Relaxed structures: In2Ga2SSe3

In In2Ga2SSe3, one Ga atom in 8 (next to 1 Ga and 3 Se) was replaced by Cd, Sn or Hg. All runs used one cell of 32 atoms, in which the atoms and the lattice relaxed.

In2Ga2SSe3 (P3m1), relaxed in PBE+D3(BJ) (VASP):
{"group": "P3m1", "cell": {"a": 3.851, "c": 16.355}, "sites": [["Ga", "1b", "1/3", "2/3", 0.1795], ["Ga", "1b", "1/3", "2/3", 0.3294], ["In", "1c", "2/3", "1/3", 0.6632], ["In", "1c", "2/3", "1/3", 0.8332], ["S", "1c", "2/3", "1/3", 0.3882], ["Se", "1b", "1/3", "2/3", 0.5785], ["Se", "1b", "1/3", "2/3", 0.9182], ["Se", "1c", "2/3", "1/3", 0.1098]]}

Cd substituting for Ga (next to 1 Ga and 3 Se) in In2Ga2SSe3 (P3m1), 1 in 8, spin-polarized, relaxed in PBE+D3(BJ) (VASP):
{"group": "P3m1", "cell": {"a": 7.773, "c": 16.11}, "sites": [["Cd", "1a", 0, 0, 0.8227], ["Ga", "1a", 0, 0, 0.6638], ["Ga", "3d", 0.5021, 0.0043, 0.6696], ["Ga", "3d", 0.5045, 0.009, 0.8232], ["In", "1b", "1/3", "2/3", 0.1661], ["In", "1b", "1/3", "2/3", 0.3389], ["In", "3d", 0.3334, 0.1667, 0.1655], ["In", "3d", 0.3339, 0.167, 0.3382], ["S", "1b", "1/3", "2/3", 0.6134], ["S", "3d", 0.3393, 0.1697, 0.6066], ["Se", "1a", 0, 0, 0.0808], ["Se", "1a", 0, 0, 0.4224], ["Se", "1b", "1/3", "2/3", 0.8856], ["Se", "3d", 0.0007, 0.5003, 0.081], ["Se", "3d", 0.3489, 0.1745, 0.895], ["Se", "3d", 0.5002, 0.0003, 0.4232]]}

Sn substituting for Ga (next to 1 Ga and 3 Se) in In2Ga2SSe3 (P3m1), 1 in 8, relaxed in PBE+D3(BJ) (VASP):
{"group": "P3m1", "cell": {"a": 7.761, "c": 16.237}, "sites": [["Ga", "1a", 0, 0, 0.6512], ["Ga", "3d", 0.004, 0.502, 0.82], ["Ga", "3d", 0.0043, 0.5022, 0.6686], ["In", "1b", "1/3", "2/3", 0.1678], ["In", "1b", "1/3", "2/3", 0.3391], ["In", "3d", 0.3336, 0.1668, 0.1674], ["In", "3d", 0.3337, 0.1668, 0.3389], ["S", "1b", "1/3", "2/3", 0.61], ["S", "3d", 0.3383, 0.1692, 0.6096], ["Se", "1a", 0, 0, 0.0826], ["Se", "1a", 0, 0, 0.4236], ["Se", "1b", "1/3", "2/3", 0.8927], ["Se", "3d", 0.0004, 0.5002, 0.0824], ["Se", "3d", 0.3485, 0.1742, 0.8947], ["Se", "3d", 0.5001, 0.0002, 0.4237], ["Sn", "1a", 0, 0, 0.8173]]}

Hg substituting for Ga (next to 1 Ga and 3 Se) in In2Ga2SSe3 (P3m1), 1 in 8, spin-polarized, relaxed in PBE+D3(BJ) (VASP):
{"group": "P3m1", "cell": {"a": 7.766, "c": 16.121}, "sites": [["Ga", "1a", 0, 0, 0.6578], ["Ga", "3d", 0.5017, 0.0033, 0.6716], ["Ga", "3d", 0.5054, 0.0109, 0.8255], ["Hg", "1a", 0, 0, 0.8124], ["In", "1b", "1/3", "2/3", 0.1657], ["In", "1b", "1/3", "2/3", 0.3385], ["In", "3d", 0.3333, 0.1666, 0.1655], ["In", "3d", 0.3342, 0.1671, 0.3381], ["S", "1b", "1/3", "2/3", 0.6148], ["S", "3d", 0.3398, 0.1699, 0.6065], ["Se", "1a", 0, 0, 0.0808], ["Se", "1a", 0, 0, 0.4222], ["Se", "1b", "1/3", "2/3", 0.8861], ["Se", "3d", 0, 0.5, 0.4231], ["Se", "3d", 0.0003, 0.5001, 0.0809], ["Se", "3d", 0.3451, 0.1725, 0.8959]]}
